Computed properties of Pb3Ag3AsP2 (P-6)

This crystal was modelled from CaAgAs (P-62m) by replacing 66.7% of the As by P in an ordered pattern, then replacing Ca by Pb.

Method
Structure relaxed by PBEsol in the program VASP. Relaxed separately: the machine-learned potential PET-OMAD-S.

Computing times, on virtual CPUs of a shared server
Method | k-points | One run
PBEsol (VASP) | 5×5×7 | 2.9 min on 1 CPU
r2SCAN+rVV10 (VASP) | 5×5×7 | 9.2 min on 1 CPU
PET-OMAD-S | n/a | under 1 s on 1 CPU
One run is the wall time to compute the 9-atom cell from scratch, at fixed geometry with those k-points, plus any analysis of its bands, orbitals and charges, which differs between methods.

The formation energy's elemental references include orthorhombic P.

Structure
data_Pb3Ag3AsP2
_symmetry_space_group_name_H-M 'P-6'
_symmetry_Int_Tables_number 174
_cell_length_a 7.042
_cell_length_b 7.042
_cell_length_c 4.455
_cell_angle_alpha 90
_cell_angle_beta 90
_cell_angle_gamma 120
loop_
_atom_site_label
_atom_site_fract_x
_atom_site_fract_y
_atom_site_fract_z
Pb1 0.0044 0.5951 0.5
P1 0 0 0.5
P2 0.3333 0.6667 0
As1 0.6667 0.3333 0
Ag1 0.0136 0.2494 0

Properties
Property | PBEsol | PET-OMAD-S
Formation energy (eV/atom) | 0.083 | 0.076
Volume per atom (Å³) | 21.26 | 21.24
Bulk modulus (GPa) | n/a | 71

It has no band gap in PBEsol.

Stability
At 0 K, PET-OMAD-S finds no imaginary vibration in a supercell of 18 atoms. In PBEsol it is unstable against its elements.